Relaxed structures: Au5Cu4Al

In Au5Cu4Al, one Au atom in 20 (next to 2 Au and 8 Cu) was replaced by Pd, Cd or Hg. All runs used one cell of 40 atoms, in which the atoms and the lattice relaxed.

Au5Cu4Al (P4/mmm), relaxed in r2SCAN:
{"group": "P4/mmm", "cell": {"a": 3.193, "c": 14.497}, "sites": [["Al", "1b", 0, 0, 0.5], ["Au", "1c", 0.5, 0.5, 0], ["Au", "2h", 0.5, 0.5, 0.1976], ["Au", "2h", 0.5, 0.5, 0.3983], ["Cu", "2g", 0, 0, 0.0988], ["Cu", "2g", 0, 0, 0.2959]]}

Au5Cu4Al (P4/mmm), relaxed in PBEsol:
{"group": "P4/mmm", "cell": {"a": 3.174, "c": 14.391}, "sites": [["Al", "1b", 0, 0, 0.5], ["Au", "1c", 0.5, 0.5, 0], ["Au", "2h", 0.5, 0.5, 0.1973], ["Au", "2h", 0.5, 0.5, 0.3979], ["Cu", "2g", 0, 0, 0.0986], ["Cu", "2g", 0, 0, 0.2954]]}

Pd substituting for Au (next to 2 Au and 8 Cu) in Au5Cu4Al (P4/mmm), 1 in 20, relaxed in r2SCAN:
{"group": "I4/mmm", "cell": {"a": 6.372, "c": 28.991}, "sites": [["Al", "8f", 0.25, 0.25, 0.25], ["Au", "2b", 0, 0, 0.5], ["Au", "4c", 0, 0.5, 0], ["Au", "4e", 0, 0, 0.0977], ["Au", "4e", 0, 0, 0.1989], ["Au", "4e", 0, 0, 0.301], ["Au", "4e", 0, 0, 0.4016], ["Au", "8g", 0, 0.5, 0.0985], ["Au", "8g", 0, 0.5, 0.199], ["Cu", "16m", 0.2481, 0.2481, 0.0487], ["Cu", "16m", 0.2495, 0.2495, 0.1476], ["Pd", "2a", 0, 0, 0]]}

Pd substituting for Au (next to 2 Au and 8 Cu) in Au5Cu4Al (P4/mmm), 1 in 20, relaxed in PBEsol:
{"group": "I4/mmm", "cell": {"a": 6.338, "c": 28.747}, "sites": [["Al", "8f", 0.25, 0.25, 0.25], ["Au", "2a", 0, 0, 0], ["Au", "4c", 0, 0.5, 0], ["Au", "4e", 0, 0, 0.0982], ["Au", "4e", 0, 0, 0.1988], ["Au", "4e", 0, 0, 0.3013], ["Au", "4e", 0, 0, 0.4024], ["Au", "8g", 0, 0.5, 0.0983], ["Au", "8g", 0, 0.5, 0.1987], ["Cu", "16m", 0.2483, 0.2483, 0.4513], ["Cu", "16m", 0.2495, 0.2495, 0.3527], ["Pd", "2b", 0, 0, 0.5]]}

Cd substituting for Au (next to 2 Au and 8 Cu) in Au5Cu4Al (P4/mmm), 1 in 20, relaxed in r2SCAN:
{"group": "I4/mmm", "cell": {"a": 6.395, "c": 29.006}, "sites": [["Al", "8f", 0.25, 0.25, 0.25], ["Au", "2a", 0, 0, 0], ["Au", "4c", 0, 0.5, 0], ["Au", "4e", 0, 0, 0.1005], ["Au", "4e", 0, 0, 0.1993], ["Au", "4e", 0, 0, 0.3004], ["Au", "4e", 0, 0, 0.4021], ["Au", "8g", 0, 0.5, 0.0994], ["Au", "8g", 0, 0.5, 0.1994], ["Cd", "2b", 0, 0, 0.5], ["Cu", "16m", 0.2457, 0.2457, 0.0501], ["Cu", "16m", 0.2478, 0.2478, 0.3517]]}

Cd substituting for Au (next to 2 Au and 8 Cu) in Au5Cu4Al (P4/mmm), 1 in 20, relaxed in PBEsol:
{"group": "I4/mmm", "cell": {"a": 6.356, "c": 28.791}, "sites": [["Al", "8f", 0.25, 0.25, 0.25], ["Au", "2b", 0, 0, 0.5], ["Au", "4c", 0, 0.5, 0], ["Au", "4e", 0, 0, 0.0981], ["Au", "4e", 0, 0, 0.1994], ["Au", "4e", 0, 0, 0.301], ["Au", "4e", 0, 0, 0.3999], ["Au", "8g", 0, 0.5, 0.0992], ["Au", "8g", 0, 0.5, 0.1992], ["Cd", "2a", 0, 0, 0], ["Cu", "16m", 0.2464, 0.2464, 0.45], ["Cu", "16m", 0.2482, 0.2482, 0.148]]}

Hg substituting for Au (next to 2 Au and 8 Cu) in Au5Cu4Al (P4/mmm), 1 in 20, relaxed in r2SCAN:
{"group": "I4/mmm", "cell": {"a": 6.4, "c": 29.012}, "sites": [["Al", "8f", 0.25, 0.25, 0.25], ["Au", "2a", 0, 0, 0], ["Au", "4c", 0, 0.5, 0], ["Au", "4e", 0, 0, 0.1001], ["Au", "4e", 0, 0, 0.1993], ["Au", "4e", 0, 0, 0.3003], ["Au", "4e", 0, 0, 0.4007], ["Au", "8g", 0, 0.5, 0.0993], ["Au", "8g", 0, 0.5, 0.1994], ["Cu", "16m", 0.2463, 0.2463, 0.0502], ["Cu", "16m", 0.249, 0.249, 0.3516], ["Hg", "2b", 0, 0, 0.5]]}

Hg substituting for Au (next to 2 Au and 8 Cu) in Au5Cu4Al (P4/mmm), 1 in 20, relaxed in PBEsol:
{"group": "I4/mmm", "cell": {"a": 6.36, "c": 28.803}, "sites": [["Al", "8f", 0.25, 0.25, 0.25], ["Au", "2a", 0, 0, 0], ["Au", "4c", 0, 0.5, 0], ["Au", "4e", 0, 0, 0.0998], ["Au", "4e", 0, 0, 0.1991], ["Au", "4e", 0, 0, 0.3005], ["Au", "4e", 0, 0, 0.4008], ["Au", "8g", 0, 0.5, 0.0992], ["Au", "8g", 0, 0.5, 0.1992], ["Cu", "16m", 0.2468, 0.2468, 0.0501], ["Cu", "16m", 0.2492, 0.2492, 0.3519], ["Hg", "2b", 0, 0, 0.5]]}
